Relaxed structures: CdNiC2O6

One point defect at a time was put into CdNiC2O6: C vacancy; Cd vacancy. The perfect cell has 40 atoms. Its lattice was held, and the atoms relaxed.

CdNiC2O6 (R-3), spin-polarized, relaxed in r2SCAN+rVV10:
{"group": "R-3", "cell": {"a": 4.748, "c": 15.366}, "sites": [["C", "6c", 0, 0, 0.2432], ["Cd", "3a", 0, 0, 0], ["Ni", "3b", 0, 0, 0.5], ["O", "18f", 0.0265, 0.7435, 0.2442]]}

A neutral C vacancy in CdNiC2O6 (R-3), 40-atom cell, spin-polarized, relaxed in PBEsol (doubtful):
{"group": "R3", "cell": {"a": 9.49, "c": 15.401}, "sites": [["C", "3a", 0, 0, 0.7597], ["C", "9b", 0.0004, 0.5095, 0.2425], ["C", "9b", 0.1655, 0.8313, 0.0935], ["Cd", "3a", 0, 0, 0.0048], ["Cd", "9b", 0.0516, 0.5236, 0.9839], ["Ni", "3a", 0, 0, 0.5066], ["Ni", "9b", 0.0055, 0.499, 0.4999], ["O", "9b", 0.0105, 0.1413, 0.7589], ["O", "9b", 0.014, 0.6437, 0.7577], ["O", "9b", 0.0249, 0.2072, 0.0902], ["O", "9b", 0.0269, 0.8331, 0.5792], ["O", "9b", 0.0455, 0.3426, 0.5743], ["O", "9b", 0.153, 0.6855, 0.5766], ["O", "9b", 0.1815, 0.11, 0.2438], ["O", "9b", 0.1835, 0.4771, 0.0947]]}

A neutral C vacancy in CdNiC2O6 (R-3), 40-atom cell, spin-polarized, relaxed in r2SCAN+rVV10:
{"group": "R3", "cell": {"a": 9.496, "c": 15.366}, "sites": [["C", "3a", 0, 0, 0.7538], ["C", "9b", 0.1633, 0.8297, 0.5755], ["C", "9b", 0.1656, 0.8322, 0.0919], ["Cd", "3a", 0, 0, 0.001], ["Cd", "9b", 0.0225, 0.509, 0.9951], ["Ni", "3a", 0, 0, 0.5046], ["Ni", "9b", 0.1675, 0.8314, 0.8337], ["O", "9b", 0.011, 0.1412, 0.7533], ["O", "9b", 0.0141, 0.6431, 0.755], ["O", "9b", 0.026, 0.2053, 0.0897], ["O", "9b", 0.0329, 0.838, 0.5778], ["O", "9b", 0.0402, 0.3429, 0.5759], ["O", "9b", 0.1579, 0.6915, 0.5747], ["O", "9b", 0.1806, 0.1249, 0.2495], ["O", "9b", 0.1814, 0.4745, 0.0938]]}

A neutral Cd vacancy in CdNiC2O6 (R-3), 40-atom cell, spin-polarized, relaxed in r2SCAN:
{"group": "R-3", "cell": {"a": 9.514, "c": 15.516}, "sites": [["C", "6c", 0, 0, 0.2459], ["C", "18f", 0.0044, 0.4986, 0.7616], ["Cd", "9e", 0, 0.5, 0], ["Ni", "3b", 0, 0, 0.5], ["Ni", "9d", 0, 0.5, 0.5], ["O", "18f", 0.0167, 0.1428, 0.7522], ["O", "18f", 0.017, 0.6401, 0.7568], ["O", "18f", 0.0234, 0.2025, 0.1022], ["O", "18f", 0.0381, 0.844, 0.5768]]}

A neutral Cd vacancy in CdNiC2O6 (R-3), 40-atom cell, spin-polarized, relaxed in PBEsol:
{"group": "R-3", "cell": {"a": 9.49, "c": 15.401}, "sites": [["C", "6c", 0, 0, 0.2461], ["C", "18f", 0.0054, 0.4985, 0.7628], ["Cd", "9e", 0, 0.5, 0], ["Ni", "3b", 0, 0, 0.5], ["Ni", "9d", 0, 0.5, 0.5], ["O", "18f", 0.0173, 0.1438, 0.7518], ["O", "18f", 0.0184, 0.6412, 0.7574], ["O", "18f", 0.0218, 0.2, 0.1043], ["O", "18f", 0.0377, 0.8435, 0.5765]]}

A neutral Cd vacancy in CdNiC2O6 (R-3), 40-atom cell, spin-polarized, relaxed in r2SCAN+rVV10:
{"group": "R-3", "cell": {"a": 9.496, "c": 15.366}, "sites": [["C", "6c", 0, 0, 0.2457], ["C", "18f", 0.0049, 0.499, 0.7611], ["Cd", "9e", 0, 0.5, 0], ["Ni", "3b", 0, 0, 0.5], ["Ni", "9d", 0, 0.5, 0.5], ["O", "18f", 0.0168, 0.1431, 0.7524], ["O", "18f", 0.0173, 0.6407, 0.7565], ["O", "18f", 0.0229, 0.2016, 0.1013], ["O", "18f", 0.0383, 0.844, 0.5769]]}
